Relaxed structures from a DFT study of As on O's site in TiO2 (P42/mnm)

They can include metastable forms and reference structures, such as a clean host or a free molecule. Learned potentials proposed many of the starting structures, and made any amorphous part.

A periodic cell (1 As, 51 O and 26 Ti atoms, charge +1), relaxed in HSE06:
78
Lattice="9.1927 0 -2.9531 0 4.5963 -8.8593 4.5963 9.1927 0" pbc="T T T"
Ti 6.899 6.985 -10.371
O 10.094 8.236 -10.36
O 8.288 5.509 -10.314
O 8.313 10.119 -10.313
Ti 11.432 11.361 -10.285
O 10.053 12.829 -10.301
Ti 4.811 4.669 -8.851
As 1.811 5.257 -8.871
O 6.076 5.997 -8.857
O 7.8 7.801 -8.859
Ti 4.68 9.263 -8.866
O 6.064 10.611 -8.866
O 12.32 12.359 -8.86
O 7.47 12.934 -8.867
Ti 9.299 4.642 -8.83
O 10.62 5.98 -8.823
O 3.201 7.857 -8.849
Ti 9.103 9.24 -8.809
O 10.611 10.519 -8.839
O 5.465 3.655 -7.413
O 8.311 5.471 -7.359
Ti 6.961 6.893 -7.363
O 5.508 8.289 -7.392
O 10.065 8.283 -7.374
O 3.723 10.049 -7.364
O 8.308 10.14 -7.408
O 12.92 10.075 -7.391
Ti 11.587 11.488 -7.418
O 3.89 5.613 -7.325
Ti 11.458 6.905 -7.34
Ti 2.404 7.108 -7.297
Ti 6.771 11.532 -7.291
O 5.33 12.741 -7.292
O 3.16 3.231 -5.956
Ti 4.539 4.598 -5.96
O 7.793 3.175 -5.917
Ti 9.164 4.52 -5.903
O 10.599 5.924 -5.904
O 6.071 5.997 -5.891
O 7.808 7.803 -5.916
Ti 4.641 9.152 -5.903
Ti 9.282 9.223 -5.889
O 6.033 10.561 -5.909
O 10.601 10.583 -5.896
O 3.258 7.79 -5.778
Ti 11.412 6.832 -4.475
Ti 6.945 6.892 -4.51
Ti 2.306 2.226 -4.384
Ti 6.801 2.328 -4.433
O 10.102 3.627 -4.407
O 0.879 3.666 -4.43
O 5.523 3.703 -4.438
O 3.735 5.497 -4.429
O 8.33 5.473 -4.43
O 5.52 8.285 -4.421
O 10.086 8.266 -4.444
O 8.326 10.079 -4.435
O 12.9 10.096 -4.447
O 3.264 3.212 -3.091
O 1.439 1.383 -2.994
O 6.086 1.355 -2.969
O 7.782 3.207 -2.95
Ti 4.609 4.661 -3.002
O 6.044 5.977 -2.978
Ti 4.637 9.197 -2.96
Ti 9.177 4.604 -2.92
O 10.562 5.924 -2.945
O 12.299 7.618 -2.945
O 3.134 7.771 -2.936
O 7.778 7.811 -2.926
Ti 13.316 9.115 -2.938
Ti 9.156 9.187 -2.915
Ti 6.774 6.929 -1.578
O 5.34 8.126 -1.572
O 3.896 1.021 -1.545
Ti 2.47 2.515 -1.538
O 5.499 3.692 -1.472
O 3.722 5.46 -1.499

A periodic cell (1 As, 51 O and 26 Ti atoms, net moment 1 μB), relaxed in HSE06:
78
Lattice="9.1927 0 -2.9531 0 4.5963 -8.8593 4.5963 9.1927 0" pbc="T T T"
O 8.211 5.434 -10.291
Ti 6.865 6.953 -10.349
O 10.119 8.31 -10.326
O 8.286 10.068 -10.323
Ti 11.39 11.369 -10.286
O 10.095 12.854 -10.328
Ti 4.705 4.652 -8.859
As 1.544 5.671 -8.878
O 6.029 5.999 -8.853
O 7.803 7.769 -8.868
O 3.257 7.884 -8.855
O 6.02 10.599 -8.868
O 12.342 12.32 -8.867
O 7.741 12.455 -8.868
Ti 9.332 4.64 -8.845
O 10.614 5.999 -8.824
Ti 9.099 9.207 -8.812
Ti 4.707 9.277 -8.842
O 10.585 10.546 -8.821
O 5.503 3.691 -7.393
O 8.299 5.461 -7.372
O 3.824 5.558 -7.364
Ti 6.937 6.873 -7.354
Ti 11.492 6.901 -7.367
O 5.513 8.293 -7.389
O 10.075 8.278 -7.376
O 8.299 10.079 -7.38
O 12.921 10.078 -7.376
Ti 11.57 11.515 -7.415
Ti 6.873 11.59 -7.372
Ti 2.438 7.223 -7.31
O 3.698 10.019 -7.345
O 5.396 12.791 -7.332
O 3.191 3.221 -5.96
Ti 4.548 4.594 -5.963
O 7.807 3.159 -5.903
Ti 9.158 4.538 -5.918
O 10.583 5.94 -5.916
O 6.041 6.011 -5.898
O 7.806 7.77 -5.907
Ti 4.673 9.238 -5.888
Ti 9.271 9.198 -5.903
O 6.038 10.567 -5.922
O 10.586 10.588 -5.897
O 3.285 7.803 -5.737
Ti 11.415 6.81 -4.487
Ti 6.903 6.9 -4.467
Ti 2.303 2.201 -4.396
Ti 6.793 2.326 -4.436
O 0.88 3.674 -4.44
O 5.542 3.715 -4.449
O 10.126 3.702 -4.436
O 3.735 5.495 -4.442
O 8.299 5.461 -4.432
O 5.53 8.294 -4.399
O 10.1 8.263 -4.433
O 12.83 10.03 -4.45
O 8.315 10.053 -4.437
O 3.283 3.208 -3.147
O 1.421 1.403 -2.994
O 6.038 1.379 -2.966
Ti 4.651 4.705 -2.996
O 6.043 5.982 -2.97
O 7.811 3.154 -2.946
Ti 9.128 4.62 -2.934
O 10.534 5.934 -2.943
O 12.336 7.541 -2.946
O 3.154 7.747 -2.919
O 7.803 7.795 -2.935
Ti 13.295 9.081 -2.923
Ti 4.639 9.196 -2.941
Ti 9.169 9.183 -2.93
Ti 2.497 2.618 -1.552
O 3.834 0.96 -1.515
O 5.502 3.689 -1.483
O 3.698 5.426 -1.514
Ti 6.859 6.997 -1.48
O 5.405 8.179 -1.538

A periodic cell (1 As, 51 O and 26 Ti atoms, charge -1), relaxed in HSE06:
78
Lattice="9.1927 0 -2.9531 0 4.5963 -8.8593 4.5963 9.1927 0" pbc="T T T"
O 8.269 5.45 -10.316
Ti 6.833 6.891 -10.322
O 10.091 8.309 -10.323
O 8.273 10.048 -10.331
Ti 11.32 11.478 -10.289
O 10.035 12.862 -10.328
Ti 4.303 4.753 -8.866
As 1.82 5.511 -8.872
O 5.976 6.013 -8.861
O 7.787 7.756 -8.866
O 3.22 7.91 -8.859
O 6.005 10.568 -8.863
O 7.796 12.317 -8.861
O 12.326 12.349 -8.865
Ti 9.346 4.625 -8.847
O 10.617 6.003 -8.817
Ti 9.103 9.154 -8.799
Ti 4.677 9.257 -8.824
O 10.569 10.562 -8.835
O 5.458 3.688 -7.387
O 8.291 5.468 -7.386
Ti 6.831 6.853 -7.382
O 5.494 8.281 -7.383
O 10.08 8.277 -7.39
O 8.293 10.052 -7.376
O 12.922 10.092 -7.361
Ti 6.884 11.511 -7.351
Ti 11.464 11.58 -7.43
Ti 2.385 7.224 -7.306
O 3.705 10.045 -7.347
O 5.417 12.765 -7.319
O 3.88 5.647 -7.211
O 3.192 3.204 -5.957
Ti 4.617 4.547 -5.958
Ti 9.131 4.579 -5.963
O 7.794 3.185 -5.92
O 10.594 5.945 -5.902
O 6.073 5.987 -5.872
O 7.803 7.777 -5.918
Ti 9.298 9.183 -5.906
Ti 4.59 9.287 -5.872
O 6.031 10.553 -5.909
O 10.602 10.579 -5.895
O 3.268 7.824 -5.733
Ti 11.456 6.804 -4.474
Ti 6.932 6.966 -4.492
O 10.109 8.254 -4.457
O 8.321 10.053 -4.458
Ti 2.36 2.185 -4.403
Ti 6.87 2.319 -4.425
O 0.879 3.686 -4.437
O 5.558 3.693 -4.426
O 10.082 3.704 -4.439
O 3.744 5.495 -4.413
O 8.307 5.484 -4.431
Ti 2.364 6.851 -4.404
O 5.534 8.298 -4.398
O 12.906 10.059 -4.434
O 3.272 3.225 -3.141
O 6.092 1.345 -2.992
O 1.429 1.416 -2.995
Ti 4.678 4.668 -2.987
O 6.046 5.962 -2.973
Ti 4.664 9.206 -2.95
O 7.803 3.17 -2.949
Ti 9.096 4.635 -2.943
O 10.544 5.95 -2.944
O 12.331 7.628 -2.938
O 3.17 7.764 -2.918
O 7.802 7.788 -2.928
Ti 13.445 9.095 -2.926
Ti 9.226 9.155 -2.928
O 3.889 1.049 -1.659
Ti 2.399 2.65 -1.562
O 5.5 3.674 -1.481
O 3.712 5.447 -1.509
Ti 6.844 6.924 -1.508
O 5.424 8.152 -1.541

A periodic cell (1 As, 51 O and 26 Ti atoms, charge +4, net moment 1 μB), relaxed in HSE06:
78
Lattice="9.1927 0 -2.9531 0 4.5963 -8.8593 4.5963 9.1927 0" pbc="T T T"
O 8.322 5.426 -10.393
O 10.075 8.252 -10.38
Ti 7.121 6.814 -10.348
O 8.256 10.054 -10.302
O 10.117 12.84 -10.332
Ti 11.417 11.422 -10.2
O 10.581 5.986 -8.987
O 5.795 6.115 -8.984
O 7.803 7.73 -8.853
O 3.358 7.757 -8.859
Ti 4.667 4.441 -8.823
Ti 9.317 4.625 -8.826
Ti 9.198 9.123 -8.829
Ti 4.622 9.428 -8.803
O 10.553 10.548 -8.818
O 5.992 10.66 -8.833
O 7.829 12.334 -8.829
O 12.356 12.314 -8.837
Ti 4.434 13.419 -8.801
O 8.237 5.448 -7.445
O 3.655 5.456 -7.414
Ti 11.409 6.905 -7.367
Ti 6.781 6.976 -7.382
O 10.039 8.305 -7.363
O 5.535 8.387 -7.369
O 8.27 10.068 -7.373
O 5.504 12.863 -7.39
O 5.483 3.701 -7.338
O 12.872 10.039 -7.349
O 3.696 10.101 -7.343
Ti 11.572 11.449 -7.329
Ti 6.973 11.494 -7.306
Ti 2.438 7.041 -7.249
Ti 9.037 4.633 -5.978
Ti 4.529 4.667 -5.963
O 7.718 3.179 -5.887
O 5.954 6.03 -5.933
O 3.251 7.841 -5.932
O 7.754 7.766 -5.927
Ti 4.702 9.298 -5.878
Ti 9.161 9.251 -5.894
O 3.194 3.196 -5.846
O 10.488 5.913 -5.836
O 12.35 7.798 -5.772
O 6.023 10.633 -5.838
O 10.571 10.573 -5.839
Ti 11.334 6.764 -4.474
Ti 6.928 6.864 -4.479
Ti 6.668 2.433 -4.393
O 9.885 3.595 -4.437
O 0.903 3.725 -4.402
O 5.488 3.788 -4.43
O 3.672 5.521 -4.435
O 8.232 5.483 -4.426
O 5.481 8.295 -4.417
O 10.055 8.266 -4.43
O 8.254 10.05 -4.393
O 8.514 1.053 -4.337
Ti 2.348 2.331 -4.318
Ti 4.59 4.835 -2.99
O 7.803 7.737 -2.956
Ti 4.513 8.985 -3.013
Ti 9.194 9.046 -2.987
O 1.281 1.43 -2.937
O 3.373 3.155 -2.911
O 7.731 3.179 -2.94
Ti 9.132 4.677 -2.886
O 10.53 5.937 -2.937
O 5.976 6.056 -2.933
O 12.311 7.697 -2.928
O 5.818 1.498 -2.848
O 3.651 0.692 -1.459
O 5.486 3.768 -1.454
O 3.68 5.524 -1.462
Ti 6.931 6.941 -1.453
Ti 4.193 2.409 -1.42
O 5.506 8.306 -1.436
As 0.968 1.901 -1.277

A periodic cell (1 As, 51 O and 26 Ti atoms, charge +5), relaxed in DD-RSH-CAM:
78
Lattice="9.1927 0 -2.9531 0 4.5963 -8.8593 4.5963 9.1927 0" pbc="T T T"
O 8.346 5.43 -10.387
O 10.082 8.249 -10.385
Ti 7.127 6.803 -10.342
O 8.272 10.05 -10.304
O 10.116 12.832 -10.326
Ti 11.434 11.429 -10.191
O 5.806 6.118 -8.988
O 10.611 6.023 -8.887
O 7.802 7.736 -8.855
Ti 4.664 4.438 -8.823
Ti 9.285 4.584 -8.82
O 3.366 7.757 -8.837
Ti 9.196 9.13 -8.838
Ti 4.636 9.424 -8.797
O 10.564 10.55 -8.815
O 6.003 10.66 -8.828
O 7.821 12.336 -8.835
O 12.364 12.318 -8.835
Ti 4.448 13.416 -8.803
O 0.914 3.686 -7.386
O 8.245 5.444 -7.449
O 3.648 5.47 -7.409
Ti 11.352 6.879 -7.35
Ti 6.779 6.986 -7.388
O 10.059 8.283 -7.366
O 5.521 8.387 -7.358
O 8.291 10.064 -7.37
O 5.473 3.704 -7.337
Ti 2.458 7.053 -7.259
O 12.868 10.04 -7.349
O 3.697 10.095 -7.338
Ti 11.534 11.426 -7.314
Ti 6.993 11.493 -7.319
Ti 9 4.609 -5.977
Ti 4.532 4.675 -5.957
O 7.706 3.193 -5.889
O 5.964 6.034 -5.933
O 10.533 5.964 -5.906
O 3.194 7.806 -5.883
O 7.753 7.771 -5.93
Ti 9.151 9.235 -5.879
Ti 4.708 9.321 -5.871
O 3.189 3.193 -5.846
O 6.027 10.63 -5.842
O 10.577 10.582 -5.833
O 9.869 3.598 -4.453
Ti 6.924 6.87 -4.482
Ti 6.654 2.444 -4.378
O 0.896 3.727 -4.401
O 5.473 3.799 -4.427
O 3.66 5.532 -4.436
O 8.26 5.496 -4.437
Ti 11.336 6.757 -4.421
O 5.476 8.299 -4.419
O 10.065 8.26 -4.431
O 8.271 10.044 -4.396
O 8.53 1.04 -4.344
Ti 2.354 2.335 -4.329
O 1.274 1.424 -2.956
Ti 4.577 4.849 -2.99
O 10.539 5.933 -2.951
O 7.8 7.736 -2.953
Ti 4.502 8.978 -3.025
Ti 9.194 9.031 -2.98
O 3.369 3.155 -2.914
O 7.732 3.183 -2.939
Ti 9.12 4.656 -2.894
O 5.987 6.053 -2.942
O 12.304 7.698 -2.942
O 3.131 7.755 -2.92
O 5.827 1.509 -2.843
O 3.684 0.69 -1.462
O 5.469 3.781 -1.455
O 3.678 5.537 -1.457
Ti 6.924 6.926 -1.463
Ti 4.19 2.423 -1.427
O 5.478 8.282 -1.448
As 0.963 1.905 -1.311

A periodic cell (1 As, 51 O and 26 Ti atoms, charge +3), relaxed in DD-RSH-CAM:
78
Lattice="9.1927 0 -2.9531 0 4.5963 -8.8593 4.5963 9.1927 0" pbc="T T T"
O 8.293 5.471 -10.357
O 10.082 8.251 -10.351
Ti 7.021 6.87 -10.338
O 8.276 10.049 -10.307
O 10.139 12.826 -10.322
Ti 11.479 11.443 -10.226
Ti 9.278 4.619 -8.874
O 10.604 6.016 -8.859
O 5.871 6.06 -8.9
O 7.77 7.757 -8.863
Ti 9.196 9.159 -8.872
Ti 4.7 4.457 -8.812
Ti 4.632 9.393 -8.784
O 10.576 10.556 -8.835
O 6.008 10.656 -8.84
O 7.822 12.342 -8.837
O 12.368 12.336 -8.837
O 3.387 7.82 -8.68
O 0.903 3.753 -7.415
O 3.656 5.46 -7.399
O 8.255 5.458 -7.415
Ti 6.812 6.932 -7.393
O 10.048 8.277 -7.368
O 12.852 10.046 -7.367
O 8.272 10.071 -7.375
Ti 6.948 11.547 -7.359
O 5.495 3.692 -7.338
Ti 11.342 6.9 -7.291
O 5.556 8.382 -7.335
O 3.73 10.108 -7.324
Ti 11.521 11.441 -7.347
Ti 2.481 7.028 -7.198
Ti 9.017 4.57 -5.953
O 3.18 3.191 -5.867
O 7.739 3.154 -5.895
Ti 4.564 4.634 -5.906
O 5.968 6.032 -5.918
O 10.55 5.954 -5.888
O 7.765 7.765 -5.909
Ti 4.74 9.263 -5.852
Ti 9.107 9.251 -5.901
O 6.011 10.637 -5.862
O 10.531 10.599 -5.887
O 3.216 7.804 -5.838
Ti 6.912 6.902 -4.473
Ti 6.739 2.287 -4.395
Ti 2.283 2.355 -4.376
O 9.91 3.64 -4.417
O 0.887 3.716 -4.42
O 5.507 3.774 -4.445
O 3.69 5.518 -4.44
O 8.261 5.487 -4.432
Ti 11.395 6.757 -4.398
O 5.484 8.315 -4.39
O 10.086 8.256 -4.441
O 8.266 10.017 -4.392
O 12.747 9.998 -4.416
O 3.352 3.199 -3.055
Ti 4.627 4.782 -3.022
Ti 9.234 9.023 -3.009
Ti 13.581 9.024 -2.988
Ti 4.44 9.099 -2.964
O 1.205 1.44 -2.941
O 5.856 1.461 -2.886
O 7.723 3.166 -2.944
Ti 9.123 4.635 -2.915
O 10.558 5.937 -2.943
O 5.999 6.042 -2.927
O 3.141 7.721 -2.933
O 7.809 7.733 -2.948
O 12.344 7.703 -2.942
O 3.717 0.651 -1.457
O 5.391 3.71 -1.457
O 3.674 5.492 -1.455
Ti 6.885 6.963 -1.469
O 5.474 8.315 -1.452
Ti 3.898 2.43 -1.445
As 1.446 2.027 -1.276

A periodic cell (1 As, 51 O and 26 Ti atoms, charge +1), relaxed in DD-RSH-CAM:
78
Lattice="9.1927 0 -2.9531 0 4.5963 -8.8593 4.5963 9.1927 0" pbc="T T T"
Ti 6.901 6.982 -10.371
O 10.098 8.245 -10.36
O 8.282 5.499 -10.315
O 8.312 10.108 -10.315
Ti 11.432 11.369 -10.281
O 10.057 12.841 -10.301
Ti 4.807 4.684 -8.853
As 1.818 5.256 -8.871
O 6.079 6.01 -8.857
O 3.201 7.849 -8.852
O 7.799 7.796 -8.859
Ti 4.669 9.255 -8.864
O 6.06 10.621 -8.867
O 12.321 12.351 -8.858
O 7.464 12.931 -8.868
Ti 9.295 4.644 -8.827
O 10.62 5.991 -8.817
Ti 9.113 9.23 -8.814
O 10.606 10.526 -8.839
O 5.469 3.667 -7.415
O 8.311 5.469 -7.358
Ti 6.957 6.898 -7.359
O 5.507 8.298 -7.39
O 10.068 8.29 -7.372
O 3.72 10.044 -7.364
O 8.309 10.128 -7.408
O 12.918 10.072 -7.392
Ti 11.571 11.484 -7.415
O 3.895 5.606 -7.328
Ti 11.464 6.901 -7.338
Ti 2.404 7.1 -7.301
Ti 6.771 11.523 -7.295
O 5.336 12.745 -7.28
O 3.161 3.221 -5.957
Ti 4.547 4.593 -5.958
O 7.791 3.169 -5.918
Ti 9.163 4.527 -5.905
O 10.598 5.933 -5.902
O 6.072 6.005 -5.893
O 7.807 7.799 -5.914
Ti 4.635 9.157 -5.899
Ti 9.275 9.224 -5.893
O 6.034 10.566 -5.906
O 10.6 10.594 -5.894
O 3.253 7.786 -5.784
Ti 11.414 6.831 -4.473
Ti 6.944 6.893 -4.504
Ti 2.313 2.232 -4.39
Ti 6.812 2.331 -4.431
O 10.106 3.638 -4.411
O 0.881 3.674 -4.428
O 5.519 3.709 -4.439
O 3.738 5.489 -4.43
O 8.33 5.469 -4.43
O 5.518 8.291 -4.424
O 10.086 8.274 -4.442
O 8.329 10.075 -4.433
O 12.889 10.083 -4.445
O 3.263 3.207 -3.083
O 1.437 1.391 -3
O 6.082 1.368 -2.968
Ti 4.61 4.652 -2.999
O 6.043 5.98 -2.982
Ti 4.636 9.199 -2.963
O 7.785 3.203 -2.95
Ti 9.182 4.606 -2.925
O 10.562 5.933 -2.944
O 12.296 7.609 -2.943
O 3.133 7.764 -2.934
O 7.777 7.804 -2.927
Ti 13.314 9.108 -2.938
Ti 9.164 9.181 -2.919
Ti 6.772 6.921 -1.579
O 5.346 8.13 -1.585
O 3.902 1.012 -1.543
Ti 2.463 2.504 -1.54
O 5.502 3.701 -1.471
O 3.723 5.455 -1.498

A periodic cell (1 As, 51 O and 26 Ti atoms, net moment 1 μB), relaxed in DD-RSH-CAM:
78
Lattice="9.1927 0 -2.9531 0 4.5963 -8.8593 4.5963 9.1927 0" pbc="T T T"
Ti 6.864 6.95 -10.351
O 8.211 5.427 -10.299
O 10.126 8.32 -10.322
O 8.29 10.058 -10.325
Ti 11.392 11.378 -10.277
O 10.095 12.858 -10.327
Ti 4.697 4.656 -8.86
As 1.543 5.673 -8.876
O 6.029 6.004 -8.852
O 7.799 7.768 -8.868
O 3.252 7.886 -8.858
O 6.008 10.604 -8.868
O 12.336 12.312 -8.864
O 7.734 12.441 -8.869
Ti 9.334 4.651 -8.842
O 10.613 6.01 -8.813
Ti 9.107 9.202 -8.811
Ti 4.699 9.27 -8.844
O 10.579 10.545 -8.823
O 5.509 3.695 -7.398
O 3.833 5.549 -7.364
O 8.299 5.466 -7.374
Ti 6.93 6.878 -7.352
O 5.511 8.3 -7.387
O 10.078 8.284 -7.372
O 8.302 10.072 -7.38
O 12.925 10.077 -7.374
Ti 11.558 11.503 -7.413
Ti 6.869 11.582 -7.376
Ti 2.438 7.225 -7.307
O 3.699 10.023 -7.347
O 5.399 12.794 -7.319
O 3.19 3.216 -5.964
Ti 4.556 4.586 -5.966
O 7.805 3.156 -5.905
Ti 9.154 4.544 -5.925
O 10.582 5.944 -5.915
O 6.041 6.013 -5.898
O 7.804 7.769 -5.906
Ti 4.672 9.237 -5.885
Ti 9.264 9.199 -5.901
O 6.036 10.572 -5.919
O 10.586 10.588 -5.892
O 3.28 7.805 -5.741
O 5.539 3.71 -4.452
Ti 11.411 6.808 -4.487
Ti 6.905 6.899 -4.465
Ti 2.309 2.209 -4.406
Ti 6.807 2.322 -4.436
O 0.878 3.685 -4.44
O 10.13 3.715 -4.445
O 3.745 5.488 -4.441
O 8.299 5.456 -4.43
Ti 2.307 6.897 -4.406
O 5.53 8.297 -4.405
O 10.098 8.266 -4.431
O 12.827 10.014 -4.445
O 8.316 10.053 -4.434
O 3.28 3.21 -3.138
O 1.422 1.414 -3.009
O 6.037 1.383 -2.967
Ti 4.658 4.691 -2.999
O 6.038 5.983 -2.975
O 7.809 3.158 -2.946
Ti 9.136 4.624 -2.934
O 10.534 5.94 -2.942
O 12.324 7.549 -2.945
O 3.155 7.741 -2.917
O 7.797 7.792 -2.935
Ti 13.309 9.074 -2.923
Ti 4.651 9.201 -2.941
Ti 9.169 9.178 -2.926
Ti 2.483 2.622 -1.556
O 3.84 0.954 -1.513
O 5.505 3.693 -1.478
O 3.705 5.427 -1.516
Ti 6.857 6.983 -1.483
O 5.414 8.178 -1.55

A periodic cell (1 As, 51 O and 26 Ti atoms, charge -1), relaxed in DD-RSH-CAM:
78
Lattice="9.1927 0 -2.9531 0 4.5963 -8.8593 4.5963 9.1927 0" pbc="T T T"
O 8.264 5.441 -10.322
Ti 6.835 6.893 -10.322
O 10.095 8.317 -10.321
O 8.275 10.043 -10.334
Ti 11.327 11.477 -10.284
O 10.039 12.859 -10.335
Ti 4.317 4.745 -8.866
As 1.826 5.515 -8.874
O 5.983 6.024 -8.86
O 7.791 7.757 -8.869
O 3.216 7.912 -8.861
O 6.001 10.579 -8.863
O 7.789 12.314 -8.863
O 12.314 12.343 -8.862
Ti 9.337 4.632 -8.85
O 10.616 6.011 -8.815
Ti 9.11 9.16 -8.804
Ti 4.669 9.256 -8.824
O 10.565 10.568 -8.833
O 5.461 3.686 -7.381
O 8.293 5.467 -7.388
Ti 6.842 6.862 -7.384
O 5.496 8.286 -7.382
O 10.077 8.285 -7.39
O 8.294 10.051 -7.376
O 12.927 10.084 -7.364
Ti 6.879 11.506 -7.356
Ti 11.46 11.567 -7.418
Ti 2.39 7.227 -7.306
O 3.708 10.04 -7.346
O 5.413 12.767 -7.311
O 3.889 5.636 -7.217
O 3.19 3.197 -5.958
Ti 4.621 4.552 -5.953
Ti 9.131 4.58 -5.959
O 7.792 3.18 -5.916
O 6.075 5.994 -5.878
O 10.592 5.952 -5.906
O 7.801 7.776 -5.915
Ti 9.284 9.183 -5.908
Ti 4.599 9.278 -5.872
O 6.037 10.56 -5.906
O 10.603 10.583 -5.891
O 3.267 7.823 -5.739
Ti 11.449 6.806 -4.471
Ti 6.93 6.954 -4.483
O 10.108 8.259 -4.459
O 8.322 10.055 -4.457
Ti 2.362 2.196 -4.41
Ti 6.872 2.315 -4.424
O 0.875 3.699 -4.438
O 5.554 3.697 -4.422
O 10.088 3.714 -4.444
O 3.747 5.492 -4.412
O 8.307 5.479 -4.431
Ti 2.361 6.852 -4.406
O 5.533 8.302 -4.401
O 12.899 10.045 -4.431
O 3.272 3.224 -3.131
O 1.428 1.424 -2.999
O 6.087 1.357 -2.988
O 7.805 3.169 -2.95
Ti 4.677 4.661 -2.986
O 6.045 5.968 -2.976
Ti 4.664 9.21 -2.951
Ti 9.106 4.636 -2.945
O 10.544 5.95 -2.944
O 12.322 7.622 -2.938
O 3.163 7.752 -2.919
O 7.796 7.786 -2.93
Ti 13.44 9.08 -2.927
Ti 9.227 9.155 -2.932
O 3.895 1.034 -1.652
Ti 2.398 2.647 -1.562
O 5.423 8.155 -1.55
O 5.499 3.682 -1.479
O 3.711 5.446 -1.506
Ti 6.847 6.915 -1.508

A periodic cell (1 As, 51 O and 26 Ti atoms, charge +4, net moment 1 μB), relaxed in DD-RSH-CAM:
78
Lattice="9.1927 0 -2.9531 0 4.5963 -8.8593 4.5963 9.1927 0" pbc="T T T"
O 8.324 5.417 -10.393
O 10.078 8.262 -10.38
Ti 7.119 6.802 -10.347
O 8.259 10.058 -10.303
O 10.108 12.832 -10.328
Ti 11.417 11.423 -10.199
O 10.588 5.987 -9.006
O 5.801 6.116 -8.99
O 7.801 7.731 -8.86
O 3.368 7.758 -8.85
Ti 4.66 4.435 -8.818
Ti 9.323 4.631 -8.829
Ti 9.198 9.133 -8.825
Ti 4.627 9.423 -8.799
O 10.556 10.547 -8.814
O 6.001 10.658 -8.834
O 7.819 12.336 -8.829
O 12.349 12.307 -8.829
Ti 4.435 13.405 -8.797
O 3.662 5.463 -7.415
O 8.254 5.455 -7.446
Ti 11.41 6.904 -7.368
Ti 6.792 6.986 -7.385
O 10.031 8.312 -7.361
O 5.536 8.393 -7.367
O 8.272 10.071 -7.367
O 5.496 12.857 -7.388
O 5.478 3.699 -7.338
Ti 2.441 7.046 -7.262
O 12.868 10.032 -7.349
O 3.704 10.102 -7.344
Ti 11.562 11.448 -7.328
Ti 6.97 11.485 -7.309
Ti 9.044 4.64 -5.975
Ti 4.538 4.67 -5.959
O 3.242 7.837 -5.952
O 7.711 3.182 -5.887
O 5.962 6.033 -5.94
O 7.749 7.768 -5.927
Ti 9.169 9.244 -5.892
Ti 4.69 9.29 -5.875
O 3.188 3.194 -5.849
O 10.492 5.915 -5.817
O 12.346 7.792 -5.762
O 6.025 10.63 -5.836
O 10.572 10.58 -5.828
Ti 11.337 6.762 -4.456
Ti 6.925 6.864 -4.479
Ti 6.675 2.446 -4.394
O 9.862 3.596 -4.438
O 0.904 3.734 -4.401
O 5.486 3.795 -4.43
O 3.679 5.517 -4.439
O 8.232 5.484 -4.424
O 5.471 8.291 -4.418
O 10.054 8.265 -4.43
O 8.259 10.049 -4.39
O 8.532 1.044 -4.337
Ti 2.35 2.328 -4.334
Ti 4.585 4.839 -2.99
O 7.794 7.74 -2.954
Ti 4.505 8.98 -3.014
Ti 9.189 9.041 -2.988
O 1.275 1.435 -2.944
O 3.376 3.155 -2.917
O 7.731 3.178 -2.935
Ti 9.126 4.675 -2.885
O 10.531 5.937 -2.934
O 5.979 6.059 -2.936
O 12.302 7.689 -2.92
O 5.823 1.503 -2.845
O 3.676 0.689 -1.46
O 5.48 3.776 -1.459
O 3.684 5.525 -1.458
Ti 6.925 6.932 -1.456
Ti 4.195 2.42 -1.428
O 5.496 8.297 -1.435
As 0.96 1.908 -1.298

A periodic cell (52 O and 26 Ti atoms), relaxed in HSE06:
78
Lattice="9.1927 0 -2.9531 0 4.5963 -8.8593 4.5963 9.1927 0" pbc="T T T"
O 8.293 5.493 -10.339
Ti 6.931 6.916 -10.332
O 10.079 8.303 -10.336
O 8.293 10.085 -10.336
Ti 11.569 11.497 -10.317
O 10.079 12.896 -10.339
Ti 4.64 4.586 -8.875
Ti 9.246 4.645 -8.869
O 1.399 6.001 -8.863
O 5.995 5.999 -8.856
O 10.588 5.999 -8.858
O 3.184 7.784 -8.857
O 7.779 7.784 -8.863
Ti 4.634 9.213 -8.889
Ti 9.209 9.232 -8.898
O 5.993 10.596 -8.862
O 10.591 10.596 -8.862
O 7.781 12.38 -8.862
O 12.374 12.377 -8.864
O 0.89 3.704 -7.382
O 5.481 3.701 -7.385
O 3.7 5.494 -7.381
O 8.295 5.489 -7.384
Ti 2.354 6.941 -7.377
Ti 6.883 6.888 -7.389
Ti 11.444 6.937 -7.363
O 5.488 8.297 -7.381
O 10.077 8.296 -7.383
O 3.702 10.087 -7.386
O 8.291 10.087 -7.382
O 12.889 10.085 -7.384
Ti 6.897 11.528 -7.372
Ti 11.487 11.493 -7.376
O 3.185 3.197 -5.916
O 7.777 3.19 -5.914
Ti 4.55 4.612 -5.915
Ti 9.146 4.565 -5.916
O 5.997 5.999 -5.907
O 10.59 6.001 -5.906
O 3.181 7.786 -5.907
O 7.779 7.785 -5.904
Ti 4.65 9.219 -5.909
Ti 9.142 9.209 -5.925
O 5.994 10.594 -5.912
O 10.585 10.595 -5.908
Ti 2.287 2.306 -4.376
Ti 6.816 2.298 -4.414
O 0.886 3.701 -4.436
O 5.481 3.699 -4.429
O 10.072 3.702 -4.43
O 3.699 5.486 -4.435
O 8.289 5.483 -4.432
Ti 6.875 6.887 -4.439
Ti 11.425 6.867 -4.41
O 5.482 8.296 -4.433
O 10.073 8.294 -4.428
O 8.293 10.082 -4.436
O 12.889 10.079 -4.432
Ti 9.182 0.014 -2.975
O 1.403 1.406 -2.958
O 5.991 1.405 -2.958
O 3.183 3.188 -2.963
O 7.777 3.185 -2.955
Ti 4.58 4.619 -2.961
Ti 9.201 4.584 -2.981
O 5.989 6 -2.953
O 10.586 5.994 -2.961
O 3.184 7.789 -2.958
O 7.782 7.783 -2.955
O 12.379 7.783 -2.956
Ti 4.536 9.172 -2.957
Ti 9.191 9.168 -2.962
O 3.699 0.89 -1.475
Ti 2.295 2.25 -1.454
O 5.478 3.701 -1.479
O 3.696 5.486 -1.474
Ti 6.89 6.911 -1.477
O 5.482 8.297 -1.479
